Relaxed structures: Cs2NaGaF6

In Cs2NaGaF6, one Cs atom in 8 (19-fold site) was replaced by Rb or Sr. All runs used one cell of 40 atoms, in which the atoms and the lattice relaxed.

Cs2NaGaF6 (R-3m), relaxed in HSE06:
{"group": "R-3m", "cell": {"a": 6.287, "c": 30.509}, "sites": [["Cs", "6c", 0, 0, 0.128], ["Cs", "6c", 0, 0, 0.2816], ["F", "18h", 0.0439, 0.522, 0.7024], ["F", "18h", 0.0535, 0.5268, 0.1292], ["Ga", "3a", 0, 0, 0], ["Ga", "3b", 0, 0, 0.5], ["Na", "6c", 0, 0, 0.403]]}

Rb substituting for Cs (19-fold site) in Cs2NaGaF6 (R-3m), 1 in 8, relaxed in HSE06:
40
Lattice="-6.2646 0 0 3.1323 -5.4253 0 -3.1323 -1.8084 20.3039" pbc="T T T"
Ga -3.132 -5.425 0.01
F -3.132 -3.851 1.101
F -4.902 -0.787 1.101
F -1.363 -0.787 1.101
Cs 0 -3.617 1.587
Na -3.132 -1.808 2.148
Cs -3.132 -5.425 3.919
F 0 -5.713 3.964
F -4.449 -2.569 3.964
F -1.816 -2.569 3.964
Ga -3.132 -1.808 5.112
Cs 0 -3.617 6.273
F -3.132 -3.337 6.255
F -4.456 -1.044 6.255
F -1.809 -1.044 6.255
Na -3.132 -1.808 8.047
Rb -3.132 -5.425 8.529
F 0 -5.19 9.036
F -4.902 -2.83 9.036
F -1.363 -2.83 9.036
Ga 0 -3.617 10.123
F -4.897 -4.406 11.208
F -1.367 -4.406 11.208
F -6.265 -2.038 11.208
Cs -3.132 -1.808 11.704
Na -3.132 -5.425 12.251
Cs -6.265 -3.617 14.029
F -4.451 -6.187 14.071
F -1.814 -6.187 14.071
F -3.132 -3.903 14.071
Ga -3.132 -5.425 15.216
F -4.451 -4.664 16.362
F -1.814 -4.664 16.362
Cs -3.132 -1.808 16.402
F -6.265 -1.522 16.362
Na -3.132 -5.425 18.177
Cs -6.265 -3.617 18.734
F -4.901 -6.447 19.224
F -1.363 -6.447 19.224
F -3.132 -3.382 19.224

Rb substituting for Cs (19-fold site) in Cs2NaGaF6 (R-3m), 1 in 8, relaxed in PBEsol:
40
Lattice="-6.1871 0 0 3.0936 -5.3582 0 -3.0936 -1.7861 20.1462" pbc="T T T"
Ga -3.094 -5.358 0.01
F -3.094 -3.786 1.104
F -4.825 -0.786 1.104
F -1.362 -0.786 1.104
Cs 0 -3.572 1.562
Na -3.094 -1.786 2.139
F 0 -5.614 3.922
Cs -3.094 -5.358 3.883
F -4.419 -2.551 3.922
F -1.769 -2.551 3.922
Ga -3.094 -1.786 5.069
Cs 0 -3.572 6.226
F -3.094 -3.324 6.211
F -4.425 -1.017 6.211
F -1.762 -1.017 6.211
Na -3.094 -1.786 7.973
Rb -3.094 -5.358 8.475
F 0 -5.144 8.956
F -4.826 -2.786 8.956
F -1.361 -2.786 8.956
Ga 0 -3.572 10.047
F -4.821 -4.361 11.135
F -1.366 -4.361 11.135
F -6.187 -1.995 11.135
Cs -3.094 -1.786 11.603
Na -3.094 -5.358 12.17
Cs -6.187 -3.572 13.918
F -4.42 -6.124 13.955
F -1.767 -6.124 13.955
F -3.094 -3.826 13.955
Ga -3.094 -5.358 15.1
F -4.42 -4.592 16.245
F -1.767 -4.592 16.245
F -6.187 -1.532 16.245
Cs -3.094 -1.786 16.279
Na -3.094 -5.358 18.027
Cs -6.187 -3.572 18.6
F -4.825 -6.358 19.063
F -1.362 -6.358 19.063
F -3.094 -3.359 19.063

Rb substituting for Cs (19-fold site) in Cs2NaGaF6 (R-3m), 1 in 8, relaxed in r2SCAN:
40
Lattice="-6.2031 0 0 3.1016 -5.3721 0 -3.1016 -1.7907 20.076" pbc="T T T"
Ga -3.102 -5.372 0.011
F -3.102 -3.801 1.098
F -4.843 -0.785 1.098
F -1.36 -0.785 1.098
Cs 0 -3.581 1.564
Na -3.102 -1.791 2.126
F 0 -5.644 3.91
Cs -3.102 -5.372 3.871
F -4.417 -2.55 3.91
F -1.786 -2.55 3.91
Ga -3.102 -1.791 5.057
Cs 0 -3.581 6.204
F -3.102 -3.319 6.198
F -4.425 -1.027 6.198
F -1.778 -1.027 6.198
Na -3.102 -1.791 7.956
Rb -3.102 -5.372 8.446
F 0 -5.152 8.925
F -4.843 -2.796 8.925
F -1.36 -2.796 8.925
Ga 0 -3.581 10.007
F -4.838 -4.37 11.086
F -1.365 -4.37 11.086
F -6.203 -2.005 11.086
Cs -3.102 -1.791 11.562
Na -3.102 -5.372 12.115
F -4.419 -6.133 13.902
F -1.784 -6.133 13.902
F -3.102 -3.851 13.902
Cs -6.203 -3.581 13.864
Ga -3.102 -5.372 15.046
F -4.419 -4.611 16.189
F -1.784 -4.611 16.189
Cs -3.102 -1.791 16.224
F -6.203 -1.521 16.189
Na -3.102 -5.372 17.973
Cs -6.203 -3.581 18.533
F -4.843 -6.377 19.001
F -1.36 -6.377 19.001
F -3.102 -3.361 19.001

Rb substituting for Cs (19-fold site) in Cs2NaGaF6 (R-3m), 1 in 8, relaxed in r2SCAN+D4:
40
Lattice="-6.1846 0 0 3.0923 -5.356 0 -3.0923 -1.7853 20.0189" pbc="T T T"
Ga -3.092 -5.356 0.011
F -3.092 -3.787 1.097
F -4.826 -0.785 1.097
F -1.359 -0.785 1.097
Cs 0 -3.571 1.558
Na -3.092 -1.785 2.12
F 0 -5.623 3.896
Cs -3.092 -5.356 3.858
F -4.407 -2.544 3.896
F -1.777 -2.544 3.896
Ga -3.092 -1.785 5.043
Cs 0 -3.571 6.188
F -3.092 -3.313 6.183
F -4.416 -1.021 6.183
F -1.769 -1.021 6.183
Na -3.092 -1.785 7.933
Rb -3.092 -5.356 8.422
F 0 -5.139 8.897
F -4.826 -2.786 8.897
F -1.358 -2.786 8.897
Ga 0 -3.571 9.978
F -4.82 -4.358 11.056
F -1.364 -4.358 11.056
F -6.185 -1.995 11.056
Cs -3.092 -1.785 11.528
Na -3.092 -5.356 12.081
Cs -6.185 -3.571 13.822
F -4.409 -6.116 13.86
F -1.775 -6.116 13.86
F -3.092 -3.835 13.86
Ga -3.092 -5.356 15.003
F -4.409 -4.596 16.145
F -1.775 -4.596 16.145
F -6.185 -1.521 16.145
Cs -3.092 -1.785 16.18
Na -3.092 -5.356 17.921
Cs -6.185 -3.571 18.482
F -4.826 -6.357 18.945
F -1.359 -6.357 18.945
F -3.092 -3.355 18.945

Sr substituting for Cs (19-fold site) in Cs2NaGaF6 (R-3m), 1 in 8, spin-polarized, relaxed in HSE06:
40
Lattice="-6.3135 0.0216 -0.0451 3.1755 -5.4568 0.0451 -3.0031 -1.8896 20.4607" pbc="T T T"
F -3.139 -3.859 1.042
F -4.953 -0.764 0.993
F -1.366 -0.787 1.042
Cs -0.001 -3.623 1.514
Na -3.175 -1.79 2.025
F 0.01 -5.669 3.822
F -4.537 -2.588 3.777
Cs -3.19 -5.405 3.909
F -1.858 -2.55 4
Ga -3.261 -1.741 4.983
Cs -0.143 -3.541 6.283
F -3.276 -3.501 6.543
F -1.745 -0.847 6.543
F -5.021 -0.725 7.103
Na -3.318 -1.708 7.996
Sr -3.575 -5.183 8.206
F -1.051 -3.016 9.117
F -4.582 -3.109 9.225
F 0.439 -5.37 9.27
Ga -6.096 -3.727 10.27
F -1.179 -4.539 11.324
F -6.11 -2.123 11.279
F -4.775 -4.49 11.445
Cs -2.956 -1.917 11.807
Na -2.95 -5.544 12.372
F -4.27 -6.308 14.195
F -1.63 -6.306 14.209
F -2.948 -4.019 14.195
Cs -6.115 -3.717 14.151
Ga -2.959 -5.539 15.341
F -4.288 -4.771 16.474
F -1.647 -4.775 16.496
Cs -2.984 -1.9 16.501
F -6.14 -1.6 16.451
Na -2.982 -5.525 18.3
Cs -6.149 -3.697 18.802
F -4.781 -6.536 19.32
F -3.006 -3.462 19.32
F -1.199 -6.554 19.367
Ga -3.006 -1.888 20.411

Sr substituting for Cs (19-fold site) in Cs2NaGaF6 (R-3m), 1 in 8, spin-polarized, relaxed in PBEsol:
40
Lattice="-6.2044 -0.003 -0.0361 3.0996 -5.3747 0.0361 -2.9853 -1.8616 20.24" pbc="T T T"
F -4.859 -0.78 1.018
F -3.12 -3.793 1.056
F -1.38 -0.779 1.056
Cs -0.025 -3.571 1.516
Na -3.133 -1.777 2.08
F -0.032 -5.554 3.828
F -4.515 -2.576 3.792
Cs -3.148 -5.353 3.875
F -1.8 -2.546 3.916
Ga -3.182 -1.748 5
Cs -0.088 -3.534 6.155
F -3.178 -3.527 6.479
F -1.64 -0.862 6.479
F -4.838 -0.792 6.946
Na -3.149 -1.767 7.945
Sr -3.433 -5.188 8.14
F -1.081 -2.961 8.914
F -4.483 -3.099 9.121
F 0.437 -5.32 9.157
Ga -6.036 -3.686 10.122
F -1.277 -4.461 11.119
F -6.085 -2.045 11.083
F -4.783 -4.409 11.382
Cs -2.967 -1.872 11.692
Na -2.975 -5.453 12.228
F -4.294 -6.228 14.02
F -1.644 -6.221 14.022
F -2.963 -3.923 14.02
Cs -6.077 -3.662 14.011
Ga -2.974 -5.453 15.167
F -4.309 -4.683 16.299
F -1.653 -4.686 16.317
Cs -2.98 -1.865 16.347
F -6.077 -1.606 16.281
Na -2.994 -5.442 18.098
Cs -6.099 -3.649 18.661
F -4.746 -6.444 19.105
F -1.264 -6.441 19.143
F -3.002 -3.423 19.105
Ga 0.098 -7.227 20.242

Sr substituting for Cs (19-fold site) in Cs2NaGaF6 (R-3m), 1 in 8, spin-polarized, relaxed in r2SCAN:
40
Lattice="-6.2265 0.0098 -0.0176 3.1218 -5.3874 0.0176 -3.0523 -1.8228 20.1832" pbc="T T T"
F -3.091 -3.813 1.049
F -4.853 -0.783 1.021
F -1.348 -0.794 1.049
Cs 0.009 -3.59 1.502
Na -3.108 -1.791 2.054
F 0.028 -5.599 3.77
F -4.469 -2.592 3.752
Cs -3.118 -5.37 3.905
F -1.806 -2.543 3.952
Ga -3.192 -1.742 4.971
Cs -0.089 -3.533 6.18
F -3.191 -3.504 6.472
F -1.666 -0.862 6.472
F -4.924 -0.742 7.019
Na -3.207 -1.734 7.908
Sr -3.489 -5.156 8.186
F -1.194 -2.895 8.938
F 0.325 -5.255 9.079
F -4.618 -3.021 9.061
Ga -6.121 -3.636 10.09
F -1.304 -4.437 11.101
F -6.141 -2.02 11.083
F -4.809 -4.393 11.273
Cs -3.024 -1.839 11.644
Na -3.021 -5.426 12.19
F -4.336 -6.19 13.971
F -1.704 -6.186 13.972
F -3.017 -3.905 13.971
Cs -6.138 -3.626 13.957
Ga -3.024 -5.424 15.118
F -6.147 -1.557 16.244
F -4.347 -4.66 16.25
F -1.708 -4.663 16.261
Cs -3.036 -1.832 16.301
Na -3.033 -5.419 18.049
Cs -6.152 -3.618 18.605
F -4.792 -6.42 19.05
F -3.046 -3.395 19.05
F -1.285 -6.428 19.077
Ga -3.043 -1.828 20.149

Sr substituting for Cs (19-fold site) in Cs2NaGaF6 (R-3m), 1 in 8, spin-polarized, relaxed in r2SCAN+D4:
40
Lattice="-6.2031 0.0085 -0.0124 3.1089 -5.3678 0.0124 -3.0579 -1.8074 20.1221" pbc="T T T"
F -3.079 -3.797 1.048
F -4.829 -0.785 1.025
F -1.345 -0.794 1.048
Cs 0.01 -3.579 1.498
Na -3.093 -1.787 2.054
F -4.457 -2.587 3.745
F 0.027 -5.574 3.758
Cs -3.104 -5.354 3.899
F -1.795 -2.536 3.938
Ga -3.179 -1.737 4.963
Cs -0.081 -3.526 6.157
F -3.176 -3.5 6.458
F -1.651 -0.859 6.458
F -4.897 -0.745 6.998
Na -3.182 -1.736 7.89
Sr -3.464 -5.146 8.178
F -1.209 -2.875 8.895
F 0.314 -5.235 9.049
F -4.606 -3.005 9.037
Ga -6.115 -3.615 10.055
F -1.33 -4.413 11.05
F -6.141 -1.993 11.037
F -4.815 -4.366 11.25
Cs -3.034 -1.821 11.609
Na -3.031 -5.396 12.151
F -4.344 -6.161 13.923
F -1.712 -6.157 13.922
F -3.024 -3.876 13.923
Cs -6.135 -3.604 13.916
Ga -3.031 -5.396 15.07
F -4.352 -4.633 16.202
F -1.715 -4.636 16.211
F -6.14 -1.548 16.198
Cs -3.041 -1.817 16.255
Na -3.039 -5.391 17.994
Cs -6.146 -3.597 18.555
F -4.787 -6.388 18.99
F -1.3 -6.395 19.012
F -3.05 -3.379 18.99
Ga -9.25 -1.805 20.077
